Relaxed structures: Li2TlAlSe4

One point defect at a time was put into Li2TlAlSe4: Se-on-Li antisite (site 1 of 2); Al vacancy; Tl vacancy. The perfect cell has 40 atoms. Its lattice was held, and the atoms relaxed.

A neutral Se-on-Li antisite (site 1 of 2) in Li2TlAlSe4 (I-4), 40-atom cell, relaxed in r2SCAN:
40
Lattice="8.9205 2.9735 5.7052 2.9735 -8.9205 -5.7052 -2.9735 8.9205 -5.7052" pbc="T T T"
Se 0.772 -0.024 -10.617
Li 2.912 -0.152 -8.582
Al -0.111 3.108 -8.485
Se 4.457 1.552 -7.296
Se 1.454 -1.678 -7.169
Se 1.415 4.375 -7.179
Li 2.961 2.926 -5.785
Li 2.96 -3.013 -5.673
Tl 5.923 -0.065 -5.731
Tl -0.045 6.036 -5.682
Se 1.536 -4.498 -4.231
Se 7.612 1.438 -4.225
Se 1.583 1.497 -4.212
Se 4.285 4.423 -4.234
Se 1.64 7.455 -4.207
Se 4.261 -1.499 -4.144
Se 4.702 -7 -3.838
Al 2.911 0.007 -2.911
Li -0.077 2.905 -2.865
Li 5.943 2.96 -2.947
Al 2.962 5.928 -2.937
Li 5.894 -2.97 -2.841
Al 8.924 -0.026 -2.83
Se 1.466 -1.456 -1.704
Se 10.377 -4.683 -1.554
Se 7.419 -1.368 -1.555
Se 4.407 1.335 -1.583
Se 1.43 4.611 -1.627
Se 7.424 4.564 -1.582
Se 4.431 7.222 -1.587
Tl 3.123 3.197 -0.185
Tl 8.902 -3.072 -0.096
Li 5.931 0.003 -0.061
Tl 8.898 2.966 -0.006
Li 5.987 5.975 -0.036
Se 7.231 1.508 1.469
Se 4.628 4.531 1.533
Se 7.307 7.463 1.526
Li 8.782 -0.067 2.749
Al 5.908 2.963 2.837

A neutral Se-on-Li antisite (site 1 of 2) in Li2TlAlSe4 (I-4), 40-atom cell, relaxed in PBEsol:
40
Lattice="8.8622 2.9541 5.6788 2.9541 -8.8622 -5.6788 -2.9541 8.8622 -5.6788" pbc="T T T"
Se 0.782 -0.057 -10.588
Li 2.845 -0.18 -8.595
Al -0.123 3.09 -8.463
Se 4.382 1.506 -7.304
Se 1.432 4.328 -7.159
Se 1.462 -1.667 -7.127
Li 2.95 2.88 -5.771
Tl 5.857 -0.067 -5.708
Li 2.952 -2.996 -5.642
Tl -0.002 5.969 -5.644
Se 1.5 -4.422 -4.203
Se 7.585 1.45 -4.244
Se 1.556 1.519 -4.181
Se 4.251 4.375 -4.229
Se 1.642 7.435 -4.193
Se 4.216 -1.501 -4.099
Se 4.692 -6.931 -3.832
Li 5.914 2.944 -2.963
Al 2.886 0.03 -2.881
Al 2.942 5.884 -2.926
Li 5.853 -2.957 -2.835
Al 8.873 -0.019 -2.827
Li -0.106 2.852 -2.809
Se 1.455 -1.439 -1.647
Se 7.353 -1.359 -1.566
Se 4.407 1.356 -1.583
Se 7.359 4.521 -1.584
Se 1.394 4.575 -1.629
Se 4.409 7.163 -1.567
Se 10.32 -4.699 -1.476
Tl 3.116 3.209 -0.185
Tl 8.836 -3.031 -0.09
Li 5.903 0.018 -0.073
Tl 8.842 2.95 -0.002
Li 5.972 5.942 -0.044
Se 7.188 1.49 1.471
Se 4.617 4.542 1.531
Se 7.281 7.392 1.529
Li 8.706 -0.052 2.774
Al 5.859 2.945 2.836

A neutral Al vacancy in Li2TlAlSe4 (I-4), 40-atom cell, spin-polarized, relaxed in r2SCAN:
39
Lattice="8.9205 2.9735 5.7052 2.9735 -8.9205 -5.7052 -2.9735 8.9205 -5.7052" pbc="T T T"
Li 0.149 0.006 -11.29
Li 2.875 0.098 -8.756
Al -0.022 2.927 -8.637
Se 1.502 -1.618 -7.375
Se 1.403 4.333 -7.279
Se 4.446 1.682 -7.097
Li 2.925 -3.023 -5.833
Tl -0.062 5.986 -5.753
Tl 5.947 -0.064 -5.596
Li 2.839 3.105 -5.636
Se 4.387 -7.216 -4.3
Se 1.525 1.457 -4.253
Se 1.575 7.498 -4.291
Se 4.164 -1.464 -4.234
Se 7.56 1.485 -4.186
Se 1.589 -4.407 -4.149
Se 4.237 4.539 -4.133
Al 8.925 -0.011 -2.924
Li 5.847 2.92 -2.873
Li -0.009 2.988 -2.875
Al 2.761 5.973 -2.869
Li 5.679 -2.837 -2.8
Al 2.918 0.088 -2.843
Se 7.425 -1.402 -1.666
Se 1.427 -1.333 -1.583
Se 4.299 1.458 -1.569
Se 1.439 4.565 -1.579
Se 7.389 4.571 -1.607
Se 4.313 7.336 -1.599
Se 10.366 -4.57 -1.279
Li 5.806 0.024 -0.266
Li 5.957 6.065 -0.218
Tl 8.915 2.935 -0.136
Tl 8.775 -2.825 0.137
Tl 3.436 3.568 0.317
Se 7.355 1.325 1.274
Se 7.247 7.404 1.451
Li 8.869 0.028 2.836
Se 5.986 2.988 3.048

A neutral Al vacancy in Li2TlAlSe4 (I-4), 40-atom cell, spin-polarized, relaxed in PBEsol:
39
Lattice="8.8622 2.9541 5.6788 2.9541 -8.8622 -5.6788 -2.9541 8.8622 -5.6788" pbc="T T T"
Li 0.115 0.043 -11.246
Li 2.826 0.063 -8.727
Al -0.036 2.934 -8.597
Se 1.488 -1.612 -7.328
Se 4.316 1.579 -7.151
Se 1.408 4.306 -7.234
Li 2.911 -3 -5.792
Tl 0.034 0.039 -5.843
Tl -0.065 5.948 -5.728
Tl 5.836 -0.041 -5.602
Li 2.875 3.069 -5.639
Se 4.366 -7.157 -4.279
Se 1.559 7.453 -4.261
Se 4.139 -1.48 -4.179
Se 1.543 1.486 -4.219
Se 7.473 1.498 -4.194
Se 1.559 -4.351 -4.137
Se 4.243 4.49 -4.122
Al 8.83 0.001 -2.92
Li 5.81 2.892 -2.854
Li -0.005 2.998 -2.87
Al 2.771 5.931 -2.857
Li 5.683 -2.836 -2.79
Al 2.905 0.084 -2.804
Se 7.358 -1.375 -1.62
Se 1.39 -1.318 -1.56
Se 7.302 4.561 -1.598
Se 4.298 7.294 -1.568
Se 4.275 1.472 -1.516
Se 1.447 4.527 -1.548
Se 10.378 -4.501 -1.363
Li 5.767 0.028 -0.227
Li 5.86 5.984 -0.142
Tl 8.776 -2.862 0.081
Tl 3.401 3.536 0.342
Se 7.316 1.377 1.305
Se 7.198 7.357 1.452
Li 8.803 0.013 2.853
Se 6.02 2.824 2.948

A neutral Tl vacancy in Li2TlAlSe4 (I-4), 40-atom cell, spin-polarized, relaxed in r2SCAN:
{"group": "C2", "cell": {"a": 18.806, "b": 11.41, "c": 13.298, "beta": 135.0}, "sites": [["Al", "2a", 0, 0.7518, 0], ["Al", "4c", 0.0991, 0.2498, 0.795], ["Al", "4c", 0.1892, 0.7539, 0.6087], ["Li", "2a", 0, 0.2435, 0], ["Li", "2b", 0, 0.008, 0.5], ["Li", "4c", 0.1008, 0.759, 0.7964], ["Li", "4c", 0.1142, 0.4724, 0.3003], ["Li", "4c", 0.1974, 0.2469, 0.5991], ["Li", "4c", 0.2188, 0.9925, 0.1208], ["Se", "4c", 0.0316, 0.6416, 0.4464], ["Se", "4c", 0.0429, 0.1315, 0.3908], ["Se", "4c", 0.0447, 0.363, 0.8846], ["Se", "4c", 0.059, 0.8664, 0.9209], ["Se", "4c", 0.1289, 0.3608, 0.6792], ["Se", "4c", 0.138, 0.6347, 0.1954], ["Se", "4c", 0.1518, 0.8869, 0.7021], ["Se", "4c", 0.1671, 0.1316, 0.2094], ["Se", "4c", 0.2369, 0.8464, 0.5005], ["Se", "4c", 0.2426, 0.1409, 0.9996], ["Tl", "4c", 0.0978, 0.9989, 0.293], ["Tl", "4c", 0.1895, 0.5117, 0.0838]]}

A neutral Tl vacancy in Li2TlAlSe4 (I-4), 40-atom cell, spin-polarized, relaxed in PBEsol:
{"group": "C2", "cell": {"a": 18.683, "b": 11.358, "c": 13.211, "beta": 135.0}, "sites": [["Al", "2a", 0, 0.7524, 0], ["Al", "4c", 0.0972, 0.2507, 0.7913], ["Al", "4c", 0.1886, 0.7533, 0.6079], ["Li", "2a", 0, 0.2422, 0], ["Li", "2b", 0, 0.0076, 0.5], ["Li", "4c", 0.0997, 0.7588, 0.7964], ["Li", "4c", 0.1154, 0.4719, 0.3021], ["Li", "4c", 0.1974, 0.2482, 0.6016], ["Li", "4c", 0.2242, 0.9913, 0.1264], ["Se", "4c", 0.0305, 0.6401, 0.4447], ["Se", "4c", 0.0439, 0.3626, 0.8846], ["Se", "4c", 0.0454, 0.1308, 0.394], ["Se", "4c", 0.0618, 0.8679, 0.9238], ["Se", "4c", 0.1176, 0.3645, 0.6637], ["Se", "4c", 0.1389, 0.6352, 0.1978], ["Se", "4c", 0.1507, 0.8863, 0.7023], ["Se", "4c", 0.167, 0.1307, 0.2073], ["Se", "4c", 0.2368, 0.8444, 0.4984], ["Se", "4c", 0.2425, 0.1427, 0.9989], ["Tl", "4c", 0.0975, 0.9983, 0.2917], ["Tl", "4c", 0.1893, 0.5117, 0.0843]]}
